Relaxed structures: CdZnTe2

Hydrostatic pressure was applied to CdZnTe2. The atoms and the lattice relaxed at each pressure.

CdZnTe2 (R3m), at 0.5 GPa, relaxed in PBE (VASP):
{"group": "R3m", "cell": {"a": 4.499, "c": 22.185}, "sites": [["Cd", "3a", 0, 0, 0.5015], ["Te", "3a", 0, 0, 0.1195], ["Te", "3a", 0, 0, 0.6296], ["Zn", "3a", 0, 0, 0.9994]]}

CdZnTe2 (R3m), at 1 GPa, relaxed in PBE (VASP):
{"group": "R3m", "cell": {"a": 4.48, "c": 22.105}, "sites": [["Cd", "3a", 0, 0, 0.5016], ["Te", "3a", 0, 0, 0.1194], ["Te", "3a", 0, 0, 0.6296], ["Zn", "3a", 0, 0, 0.9993]]}

CdZnTe2 (R3m), at 2 GPa, relaxed in PBE (VASP):
{"group": "R3m", "cell": {"a": 4.445, "c": 21.968}, "sites": [["Cd", "3a", 0, 0, 0.5018], ["Te", "3a", 0, 0, 0.1192], ["Te", "3a", 0, 0, 0.6297], ["Zn", "3a", 0, 0, 0.9992]]}
